Cs2Bi2Cr2O7 (C2/m)

The starting structure is that of Rb2Sb2Al2O7 (P-3m1), with Al replaced by Cr, Rb replaced by Cs, and Sb replaced by Bi.

Method
VASP relaxed the atoms and the lattice in PBE+U, with PBE PAW potentials (O, Cr_pv, Cs_sv, Bi), a 520 eV cutoff, Gaussian smearing of 0.05 eV, U = 3.7 eV on Cr d and 4×3×2 k-points along the computed cell's own vectors. r2SCAN was run once at that geometry, with no U, from the same starting spins. Its potential for Cr has the 3p shell in the core. The spins are collinear and spin–orbit coupling is left out, so no moment has an orbital part. An atom's moment is the part within a sphere round it, so the atoms' moments needn't add up to the cell's. In a test, such moments on V to Ni lay typically 0.2 to 0.4 μB from measured ordered moments. In a test, a search of spin orders like the one below ended with antiparallel spins for three in four known antiferromagnets, and with parallel ones for seven in eight ferromagnets.

Computing times, on virtual CPUs of a shared Intel Xeon server
Method | k-points | Work | Runs | Total CPU time
PBE+U (VASP) | 4×3×2 | 1 cell of 26 atoms, relaxed | 16 | 11 h
r2SCAN (VASP) | 4×3×2 | 1 cell of 26 atoms, fixed geometry | 1 | 77 min
A total includes any relaxation, mostly from another method's geometry, and further runs for band edges, spin states, other properties or references, whose cells and meshes can differ.

A machine-learned potential finds that the relaxed structure, once disturbed, distorts and gains about 22 meV per atom or more. The PBE+U formation energy is against the pure elements, each relaxed by the same method but with no U on Cr. It includes the fitted corrections of Wang et al. (2021) that the Materials Project uses: −0.687 eV for each O and −1.999 eV for each Cr. In a test on known compounds, such values lay typically 0.05 eV per atom from measured enthalpies, and over 0.18 in one case of ten. It doesn't show whether the crystal is stable against other compounds.

Structure
The crystal is monoclinic (C2/m). Its 26-atom cell in extended XYZ format, in Å:
26
Lattice="-6.4272 0 0 0 0.048 -8.9353 0 -10.3407 0.056" pbc="T T T"
O -4.735 -9.572 -2.358
O -1.521 -5.891 -6.494
O -1.692 -9.572 -2.358
O -3.214 -6.947 -2.5
O -4.906 -5.891 -6.494
O 0 0 0
O 0 -8.516 -6.352
O -1.521 -4.402 -2.386
O -4.735 -0.72 -6.522
O -4.906 -4.402 -2.386
O 0 -1.776 -2.528
O -1.692 -0.72 -6.522
O -3.214 -5.17 0.028
O -3.214 -3.346 -6.38
Cr 0 0.003 -1.851
Cr 0 -10.295 -7.028
Cr -3.214 -5.168 -1.823
Cr -3.214 -5.125 -7.056
Cs -3.214 -8.551 -5.289
Cs 0 -6.912 -3.562
Cs 0 -3.381 -5.317
Cs -3.214 -1.741 -3.59
Bi 0 -6.816 -7.597
Bi -3.214 -8.647 -1.254
Bi -3.214 -1.646 -7.625
Bi 0 -3.476 -1.282

Spin moments in μB, in the same order of atoms:
PBE+U: −0.01 −0.01 −0.01 0.02 −0.01 0.00 0.02 0.01 0.01 0.01 −0.02 0.01 0.00 −0.02 2.80 −2.80 −2.80 2.80 0.00 0.00 0.00 0.00 0.03 0.03 −0.03 −0.03
r2SCAN: 0.01 0.01 0.01 0.00 0.01 0.00 0.00 −0.01 −0.01 −0.01 0.00 −0.01 0.00 0.00 2.66 −2.66 −2.66 2.66 0.00 0.00 0.00 0.00 0.04 0.04 −0.04 −0.04

Results
Net spin moment of the 26-atom cell: PBE+U gives 0.00 μB, r2SCAN gives 0.00 μB
Formation energy: PBE+U gives −1.772 eV/atom
Volume: PBE+U gives 22.84 Å³ per atom

In PBE+U the state given has antiparallel spins that cancel, and a gap at the computed k-points. Its spins started with sizes of 4 μB on Cr. The cell was doubled to hold this order. The crystal was first relaxed from a start with parallel spins, and two other patterns of signs were then tried at that geometry. The lower lay 79 meV per atom of Cr below the first state, so it was relaxed in its turn and is the one given. The first had parallel spins, with a net moment of 12.00 μB for this cell. An order that wasn't tried may lie lower. The relaxation kept the symmetry of the atoms and their starting spins. Any distortions of under 0.02 Å were then averaged out. The crystal started in the space group P-3m1 and ended in C2/m. That change may belong to this one state at 0 K, and need not be seen in a sample.